Crystal record: Ga5P2As3 (C2)

Ga5P2As3 was modelled from In5P2As3 (C2; itself made from InAs by substitution) by replacing In by Ga.

How was it computed?
The geometry is from r2SCAN (our DFT code, 500 eV cutoff) under symmetry constraints. Single-point runs followed with the hybrid HSE06 (VASP). Values from PBEsol (our DFT code) follow a separate relaxation.

Computing times, on virtual CPUs of a shared Intel Xeon server
Method | k-points | One run
r2SCAN (our DFT code) | 6×6×4 | 3.6 min on 1 CPU
PBEsol (our DFT code) | 6×6×4 | 2.1 min on 1 CPU
r2SCAN+D3(BJ)-ATM (our DFT code) | 6×6×4 | 3.1 min on 4 CPUs
HSE06 (VASP) | 3×3×2 | not given
M06-SX (VASP) | 3×3×2 | not given
One run is the wall time to compute the 10-atom cell from scratch, at fixed geometry with those k-points, plus any analysis of its bands, orbitals and charges, which differs between methods.

The formation energy's elemental references include orthorhombic P.

Where are the atoms?
data_Ga5P2As3
_symmetry_space_group_name_H-M 'C2'
_symmetry_Int_Tables_number 5
_cell_length_a 12.469
_cell_length_b 5.579
_cell_length_c 8.818
_cell_angle_alpha 90
_cell_angle_beta 134.97
_cell_angle_gamma 90
loop_
_atom_site_label
_atom_site_fract_x
_atom_site_fract_y
_atom_site_fract_z
P1 0.1997 0.0001 0.5979
As1 0 0 0
As2 0.4018 0 0.2034
Ga1 0.1068 0.2502 0.3087
Ga2 0.2024 0.7422 0.1068
Ga3 0 0.7651 0.5

What does the calculation predict?
Method | Band gap (eV) | Formation energy (eV/atom) | Volume per atom (Å³) | Bulk modulus (GPa)
r2SCAN | 1.50 | −0.483 | 21.70 | n/a
HSE06 | 1.93 | n/a | n/a | n/a
PBEsol | 0.95 | −0.351 | 21.58 | 75

In r2SCAN the gap is direct; the valence edge is mainly As p and P p; the conduction edge is mainly Ga s and As s. The tight-binding model GFN1-xTB disagrees on the volume per atom, giving 23.34 Å³.

What has been measured?
The measured band gap is 1.91 eV at 300 K (quoted by Dudarev et al., 2023; on samples of about this composition whose sites are disordered), while HSE06 gives 1.93 eV.

What is known of its stability?
At 0 K, r2SCAN finds no imaginary vibration at the zone centre.